Relaxed structures: Zn3SSe2

Biaxial strain was applied to Zn3SSe2 in the (001) plane. Positive strain is tensile. The atoms and the rest of the lattice relaxed, so that the only stress is the imposed one.

Zn3SSe2 (I-4m2), relaxed in PBEsol (Quantum ESPRESSO):
{"group": "I-4m2", "cell": {"a": 3.916, "c": 16.596}, "sites": [["S", "2d", 0, 0.5, 0.75], ["Se", "4f", 0, 0.5, 0.0862], ["Zn", "2a", 0, 0, 0], ["Zn", "4e", 0, 0, 0.3274]]}

Zn3SSe2 (I-4m2), relaxed in PBEsol+D3 (GPAW):
{"group": "I-4m2", "cell": {"a": 3.881, "c": 16.435}, "sites": [["S", "2d", 0, 0.5, 0.75], ["Se", "4f", 0, 0.5, 0.0863], ["Zn", "2a", 0, 0, 0], ["Zn", "4e", 0, 0, 0.3274]]}

Zn3SSe2 (I-4m2), +0.8% biaxial strain in the (001) plane, relaxed in r2SCAN (VASP):
{"group": "I-4m2", "cell": {"a": 3.972, "c": 16.549}, "sites": [["S", "2d", 0, 0.5, 0.75], ["Se", "4f", 0, 0.5, 0.0862], ["Zn", "2a", 0, 0, 0], ["Zn", "4e", 0, 0, 0.3275]]}

Zn3SSe2 (I-4m2), +0.8% biaxial strain in the (001) plane, relaxed in PBEsol (Quantum ESPRESSO):
{"group": "I-4m2", "cell": {"a": 3.947, "c": 16.433}, "sites": [["S", "2d", 0, 0.5, 0.75], ["Se", "4f", 0, 0.5, 0.0863], ["Zn", "2a", 0, 0, 0], ["Zn", "4e", 0, 0, 0.3273]]}

Zn3SSe2 (I-4m2), +0.8% biaxial strain in the (001) plane, relaxed in PBEsol+D3 (GPAW):
{"group": "I-4m2", "cell": {"a": 3.912, "c": 16.266}, "sites": [["S", "2d", 0, 0.5, 0.75], ["Se", "4f", 0, 0.5, 0.0863], ["Zn", "2a", 0, 0, 0], ["Zn", "4e", 0, 0, 0.3273]]}

Zn3SSe2 (I-4m2), +1.6% biaxial strain in the (001) plane, relaxed in r2SCAN (VASP):
{"group": "I-4m2", "cell": {"a": 4.003, "c": 16.381}, "sites": [["S", "2d", 0, 0.5, 0.75], ["Se", "4f", 0, 0.5, 0.0863], ["Zn", "2a", 0, 0, 0], ["Zn", "4e", 0, 0, 0.3273]]}

Zn3SSe2 (I-4m2), +1.6% biaxial strain in the (001) plane, relaxed in PBEsol (Quantum ESPRESSO):
{"group": "I-4m2", "cell": {"a": 3.979, "c": 16.269}, "sites": [["S", "2d", 0, 0.5, 0.75], ["Se", "4f", 0, 0.5, 0.0863], ["Zn", "2a", 0, 0, 0], ["Zn", "4e", 0, 0, 0.3272]]}

Zn3SSe2 (I-4m2), +1.6% biaxial strain in the (001) plane, relaxed in PBEsol+D3 (GPAW):
{"group": "I-4m2", "cell": {"a": 3.943, "c": 16.093}, "sites": [["S", "2d", 0, 0.5, 0.75], ["Se", "4f", 0, 0.5, 0.0864], ["Zn", "2a", 0, 0, 0], ["Zn", "4e", 0, 0, 0.3272]]}

Zn3SSe2 (I-4m2), +2.4% biaxial strain in the (001) plane, relaxed in r2SCAN (VASP):
{"group": "I-4m2", "cell": {"a": 4.035, "c": 16.225}, "sites": [["S", "2d", 0, 0.5, 0.75], ["Se", "4f", 0, 0.5, 0.0864], ["Zn", "2a", 0, 0, 0], ["Zn", "4e", 0, 0, 0.3272]]}

Zn3SSe2 (I-4m2), +2.4% biaxial strain in the (001) plane, relaxed in PBEsol (Quantum ESPRESSO):
{"group": "I-4m2", "cell": {"a": 4.01, "c": 16.101}, "sites": [["S", "2d", 0, 0.5, 0.75], ["Se", "4f", 0, 0.5, 0.0864], ["Zn", "2a", 0, 0, 0], ["Zn", "4e", 0, 0, 0.3271]]}

Zn3SSe2 (I-4m2), +2.4% biaxial strain in the (001) plane, relaxed in PBEsol+D3 (GPAW):
{"group": "I-4m2", "cell": {"a": 3.974, "c": 15.916}, "sites": [["S", "2d", 0, 0.5, 0.75], ["Se", "4f", 0, 0.5, 0.0865], ["Zn", "2a", 0, 0, 0], ["Zn", "4e", 0, 0, 0.3271]]}

Zn3SSe2 (I-4m2), +2.4% biaxial strain in the (001) plane, other dimensions held, relaxed in r2SCAN (VASP):
{"group": "I-4m2", "cell": {"a": 4.035, "c": 16.711}, "sites": [["S", "2d", 0, 0.5, 0.75], ["Se", "4f", 0, 0.5, 0.0862], ["Zn", "2a", 0, 0, 0], ["Zn", "4e", 0, 0, 0.3277]]}

Zn3SSe2 (I-4m2), +2.4% biaxial strain in the (001) plane, other dimensions held, relaxed in PBEsol (Quantum ESPRESSO):
{"group": "I-4m2", "cell": {"a": 4.01, "c": 16.596}, "sites": [["S", "2d", 0, 0.5, 0.75], ["Se", "4f", 0, 0.5, 0.0863], ["Zn", "2a", 0, 0, 0], ["Zn", "4e", 0, 0, 0.3274]]}

Zn3SSe2 (I-4m2), +2.4% biaxial strain in the (001) plane, other dimensions held, relaxed in PBEsol+D3 (GPAW):
{"group": "I-4m2", "cell": {"a": 3.974, "c": 16.434}, "sites": [["S", "2d", 0, 0.5, 0.75], ["Se", "4f", 0, 0.5, 0.0863], ["Zn", "2a", 0, 0, 0], ["Zn", "4e", 0, 0, 0.3274]]}
